Crystal record: GdGaAl2O6 (R3)

GdGaAl2O6 was built from InGaAl2O6 (R3; itself made from Ga2O3 by substitution) by replacing In by Gd.

PBE: plane-wave DFT (VASP), gave the structure
MACE-MPA-0+D3(BJ): machine-learned potential, relaxed for itself

Computing times, on virtual CPUs of a shared server
Method | k-points | One run
PBE (VASP) | 7×7×7 | 4.3 min on 4 CPUs
MACE-MPA-0+D3(BJ) | n/a | under 1 s on 1 CPU
One run is the wall time to compute the 10-atom cell from scratch, at fixed geometry with those k-points, plus any analysis of its bands, orbitals and charges, which differs between methods.

PBE: Without U the 4f levels lie too near the Fermi level. The spins were started parallel, and another order may lie lower.

Property | Method and value
Band gap (eV) | PBE gives 3.49
Formation energy (eV/atom) | PBE gives −2.736, MACE-MPA-0+D3(BJ) gives −2.985
Spin moment per atom (μB) | PBE gives 0.70
Volume per atom (Å³) | PBE gives 10.43, MACE-MPA-0+D3(BJ) gives 10.14
Bulk modulus (GPa) | MACE-MPA-0+D3(BJ) gives 185

In PBE the valence edge is mainly O p; the conduction edge is mainly Gd f.

At 0 K, MACE-MPA-0+D3(BJ) finds no imaginary vibration in a supercell of 80 atoms.

Trigonal, R3 (No. 146, hexagonal axes), with a = 5.179 Å, c = 13.472 Å
O 9b (0.3651, 0.2683, 0.0819), 9b (0.0155, 0.3376, 0.2428)
Al 3a (0, 0, 0.8494), 3a (0, 0, 0.6438)
Ga 3a (0, 0, 0.1521)
Gd 3a (0, 0, 0.3807)

Gd has 6 O at 2.20 to 2.53 Å; Al has 6 O at 1.91 to 2.01 Å; Ga has 6 O at 1.94 to 2.10 Å.